P2MoO8 (Pnnm)

This crystal was built from P2WO8 (P21/c) by replacing W by Mo.

Structure relaxed by PBE in the program VASP. Also run on that structure: the hybrid HSE06@PBE (GPAW) and r2SCAN (VASP). Relaxed separately: the machine-learned potential PET-OMat-S.

Computing times, on virtual CPUs of a shared server
Method | k-points | One run
PBE (VASP) | 4×3×4 | not given
r2SCAN (VASP) | 4×3×4 | not given
HSE06@PBE (GPAW) | 3×2×3 | 7 min on 8 CPUs
PET-OMat-S | n/a | under 1 s on 1 CPU
One run is the wall time to compute the 22-atom cell from scratch, at fixed geometry with those k-points, plus any analysis of its bands, orbitals and charges, which differs between methods.

The formation energy's elemental references include orthorhombic P.

{"space_group": "Pnnm (No. 58)", "abc_angstrom": [7.232, 8.144, 5.209], "angles": [90, 90, 90], "sites": [["O", "8h", 0.355, 0.3958, 0.2388], ["O", "4g", 0.5213, 0.1666, 0], ["O", "4g", 0.1658, 0.1854, 0], ["P", "4g", 0.3588, 0.2753, 0], ["Mo", "2a", 0, 0, 0]]}

Mo has 6 O at 1.92 to 1.93 Å; P has 4 O at 1.47 to 1.58 Å.

Property | Method and value
Band gap (eV) | PBE gives 1.16, HSE06@PBE gives 2.86, r2SCAN gives 1.30
Formation energy (eV/atom) | PBE gives −1.940
Volume per atom (Å³) | PBE gives 13.95, PET-OMat-S gives 13.92
Bulk modulus (GPa) | PET-OMat-S gives 91
Harmonic-mean electron mass (m_e) | PBE gives 0.875

In PBE the gap is direct; the valence edge is mainly O p; the conduction edge is mainly Mo d.

At 0 K, PET-OMat-S finds no imaginary vibration in a supercell of 44 atoms.